Crystal record: Ba2TlSbO6 (I4/m)

This crystal was built from Ba2TlNbO6 (I4/m) by replacing Nb by Sb.

Our DFT code relaxed the cell in PBEsol, with our DFT code's soft PAW datasets, plane waves to 420 eV, Gaussian smearing of 0.02 eV. A copy was also relaxed with the hybrid HSE06 (our DFT code), the hybrid r2SCAN0+SOC (our DFT code) and the machine-learned potential SevenNet-0.

Computing times, on virtual CPUs of a shared AMD EPYC server
Method | k-points | One run
PBEsol (our DFT code) | 5×5×5 | 30 s on 1 CPU
r2SCAN (our DFT code) | 5×5×5 | 17 s on 1 CPU
HLE17 (VASP) | 5×5×5 | not given
HSE06 (our DFT code) | 3×3×3 | 41 s on 1 CPU
r2SCAN0+SOC (our DFT code) | 3×3×3 | 3.1 min on 2 CPUs
SevenNet-0 | n/a | under 1 s on 1 CPU
One run is the wall time to compute the 10-atom cell from scratch, at fixed geometry with those k-points, plus any analysis of its bands, orbitals and charges, which differs between methods. Semilocal runs correct the energies, forces and stresses of HSE06 (our DFT code) and r2SCAN0+SOC (our DFT code) for a coarse k-mesh, and a single run's time leaves them out.

The r2SCAN0+SOC k-mesh misses a band edge, which was reached by a step of 0.16 eV along the PBEsol bands. r2SCAN0 is a global hybrid on r2SCAN. r2SCAN0 typically makes a semiconductor's gap 0.7 eV too wide. The HSE06 k-mesh is coarse, which can put its gap about 0.05 eV off.

The crystal is tetragonal (I4/m). Its primitive cell in extended XYZ format, in Å:
10
Lattice="-2.9429 2.9429 4.2766 2.9429 -2.9429 4.2766 2.9429 2.9429 -4.2766" pbc="T T T"
O 0 0 2.277
O 0 0 6.277
O 1.287 1.817 0
O 1.656 1.126 4.277
O 4.069 1.287 0
O -1.126 1.656 4.277
Sb 0 0 4.277
Ba 0 2.943 2.138
Ba 2.943 0 2.138
Tl 0 0 0

At 0 K, PBEsol finds it unstable against strain, though PBEsol in the program VASP finds no imaginary vibration at the zone centre.

Property | Method and value
Band gap (eV) | PBEsol gives 0.56, HSE06 gives 1.62, r2SCAN0+SOC gives 2.50
Formation energy (eV/atom) | PBEsol gives −1.970, HSE06 gives −1.911
Volume per atom (Å³) | PBEsol gives 14.82, HSE06 gives 14.77, r2SCAN0+SOC gives 14.51, SevenNet-0 gives 15.55
Harmonic-mean electron mass (m_e) | PBEsol gives 0.360, HSE06 gives 0.243
Harmonic-mean hole mass (m_e) | PBEsol gives 1.40
Highest TO phonon at Γ (cm⁻¹) | PBEsol gives 671, HSE06 gives 727, SevenNet-0 gives 661

In PBEsol the gap is indirect; the valence edge is mainly O p.